Relaxed structures: PbSe

In PbSe, one Se atom in 16 was replaced by Cl, As or Te. All runs used one cell of 32 atoms, in which the atoms and the lattice relaxed.

As substituting for Se in PbSe (Fm-3m), 1 in 16, relaxed in PBE (VASP):
{"group": "Im-3m", "cell": {"a": 12.406}, "sites": [["As", "2a", 0, 0, 0], ["Pb", "8c", 0.25, 0.25, 0.25], ["Pb", "12d", 0, 0.25, 0.5], ["Pb", "12e", 0, 0, 0.2449], ["Se", "6b", 0, 0, 0.5], ["Se", "24h", 0, 0.2503, 0.2503]]}

Te substituting for Se in PbSe (Fm-3m), 1 in 16, relaxed in PBE (VASP):
{"group": "Im-3m", "cell": {"a": 12.484}, "sites": [["Pb", "8c", 0.25, 0.25, 0.25], ["Pb", "12d", 0, 0.25, 0.5], ["Pb", "12e", 0, 0, 0.2561], ["Se", "6b", 0, 0, 0.5], ["Se", "24h", 0, 0.2504, 0.2504], ["Te", "2a", 0, 0, 0]]}
